Computed properties of Cd2PbS3 (I4/mmm)

Cd2PbS3 was modelled from Cd2HgTe3 (I4/mmm; itself made from CdTe by substitution) by replacing Te by S, then replacing Hg by Pb.

The geometry is from r2SCAN (VASP, 450 eV cutoff) under symmetry constraints. Single-point runs followed with the hybrid HSE06 (VASP). Values from PBEsol (VASP) and the machine-learned potential SevenNet-l3i5 follow a separate relaxation.

Computing times, on virtual CPUs of a shared Intel Xeon server
Method | k-points | One run
r2SCAN (VASP) | 10×10×10 | not given
r2SCAN (GPAW) | 10×10×10 | 9.6 min on 8 CPUs
PBEsol (VASP) | 10×10×10 | not given
r2SCAN-L (VASP) | 10×10×10 | not given
HSE06 (VASP) | 6×6×6 | not given
SevenNet-l3i5 | n/a | under 1 s on 1 CPU
One run is the wall time to compute the 6-atom cell from scratch, at fixed geometry with those k-points, plus any analysis of its bands, orbitals and charges, which differs between methods.

A machine-learned potential finds that this structure, once disturbed, distorts and gains at least 8 meV per atom. Spin-orbit coupling is left out of the properties listed below, though the crystal holds Pb. The formation energy's elemental references include the S8 molecule.

Property | Method and value
Band gap (eV) | r2SCAN gives 0.08, HSE06 gives 0.37, PBEsol gives 0.00
Formation energy (eV/atom) | r2SCAN gives −0.650, PBEsol gives −0.498, SevenNet-l3i5 gives −0.491
Volume per atom (Å³) | r2SCAN gives 22.53, PBEsol gives 21.77, SevenNet-l3i5 gives 23.02
Bulk modulus (GPa) | SevenNet-l3i5 gives 63

At 0 K, SevenNet-l3i5 finds it unstable, with imaginary vibration at the zone centre (down to 50i cm⁻¹).

{"space_group": "I4/mmm (No. 139)", "abc_angstrom": [4.034, 4.034, 16.611], "angles": [90, 90, 90], "sites": [["Cd", "4e", 0, 0, 0.3318], ["S", "4e", 0, 0, 0.1736], ["S", "2b", 0, 0, 0.5], ["Pb", "2a", 0, 0, 0]]}

Cd has 6 S at 2.63 to 2.85 Å; Pb has 6 S at 2.85 to 2.88 Å.